Relaxed structures: HfZr

In HfZr, every Zr atom was replaced by Sc, Ti, Mn or Ta. Each began in the structure of HfZr, and the atoms and the lattice relaxed within its symmetry.

HfZr (Cmmm), unstable to distortion according to a learned potential, relaxed in PBE+rVV10L (VASP):
{"group": "Cmmm", "cell": {"a": 3.183, "b": 5.29, "c": 5.306}, "sites": [["Hf", "2c", 0, 0.5, 0.5], ["Zr", "2a", 0, 0, 0]]}

HfZr (Cmmm), unstable to distortion according to a learned potential, relaxed in MS2 (VASP):
{"group": "Cmmm", "cell": {"a": 3.158, "b": 5.261, "c": 5.277}, "sites": [["Hf", "2c", 0, 0.5, 0.5], ["Zr", "2a", 0, 0, 0]]}

HfSc (Cmmm), unstable to distortion according to a learned potential, relaxed in PBE (GPAW):
{"group": "Cmmm", "cell": {"a": 3.25, "b": 5.291, "c": 5.4}, "sites": [["Hf", "2c", 0, 0.5, 0.5], ["Sc", "2a", 0, 0, 0]]}

HfSc (Cmmm), unstable to distortion according to a learned potential, relaxed in PBE+rVV10L (VASP):
{"group": "Cmmm", "cell": {"a": 3.222, "b": 5.269, "c": 5.39}, "sites": [["Hf", "2c", 0, 0.5, 0.5], ["Sc", "2a", 0, 0, 0]]}

HfSc (Cmmm), unstable to distortion according to a learned potential, relaxed in MS2 (VASP):
{"group": "Cmmm", "cell": {"a": 3.223, "b": 5.229, "c": 5.385}, "sites": [["Hf", "2c", 0, 0.5, 0.5], ["Sc", "2a", 0, 0, 0]]}

HfTi (Cmmm), unstable to distortion according to a learned potential, relaxed in PBE (GPAW):
{"group": "Cmmm", "cell": {"a": 3.115, "b": 5.116, "c": 5.004}, "sites": [["Hf", "2c", 0, 0.5, 0.5], ["Ti", "2a", 0, 0, 0]]}

HfTi (Cmmm), unstable to distortion according to a learned potential, relaxed in PBE+rVV10L (VASP):
{"group": "Cmmm", "cell": {"a": 3.097, "b": 5.089, "c": 4.985}, "sites": [["Hf", "2c", 0, 0.5, 0.5], ["Ti", "2a", 0, 0, 0]]}

HfTi (Cmmm), unstable to distortion according to a learned potential, relaxed in MS2 (VASP):
{"group": "Cmmm", "cell": {"a": 3.062, "b": 5.036, "c": 4.98}, "sites": [["Hf", "2c", 0, 0.5, 0.5], ["Ti", "2a", 0, 0, 0]]}

HfTa (Cmmm), unstable to distortion according to a learned potential, relaxed in PBE (GPAW):
{"group": "Cmmm", "cell": {"a": 3.429, "b": 4.825, "c": 4.853}, "sites": [["Hf", "2c", 0, 0.5, 0.5], ["Ta", "2a", 0, 0, 0]]}

HfTa (Cmmm), unstable to distortion according to a learned potential, relaxed in PBE+rVV10L (VASP):
{"group": "Cmmm", "cell": {"a": 3.402, "b": 4.812, "c": 4.838}, "sites": [["Hf", "2c", 0, 0.5, 0.5], ["Ta", "2a", 0, 0, 0]]}

HfTa (Cmmm), unstable to distortion according to a learned potential, relaxed in MS2 (VASP):
{"group": "Cmmm", "cell": {"a": 3.353, "b": 4.763, "c": 4.795}, "sites": [["Hf", "2c", 0, 0.5, 0.5], ["Ta", "2a", 0, 0, 0]]}

HfTa (Cmmm), held on the lattice of HfZr, relaxed in PBE (GPAW):
{"group": "Cmmm", "cell": {"a": 3.204, "b": 5.307, "c": 5.321}, "sites": [["Hf", "2c", 0, 0.5, 0.5], ["Ta", "2a", 0, 0, 0]]}

HfTa (Cmmm), held on the lattice of HfZr, relaxed in PBE+rVV10L (VASP):
{"group": "Cmmm", "cell": {"a": 3.183, "b": 5.292, "c": 5.305}, "sites": [["Hf", "2c", 0, 0.5, 0.5], ["Ta", "2a", 0, 0, 0]]}

HfTa (Cmmm), held on the lattice of HfZr, relaxed in MS2 (VASP):
{"group": "Cmmm", "cell": {"a": 3.158, "b": 5.263, "c": 5.276}, "sites": [["Hf", "2c", 0, 0.5, 0.5], ["Ta", "2a", 0, 0, 0]]}
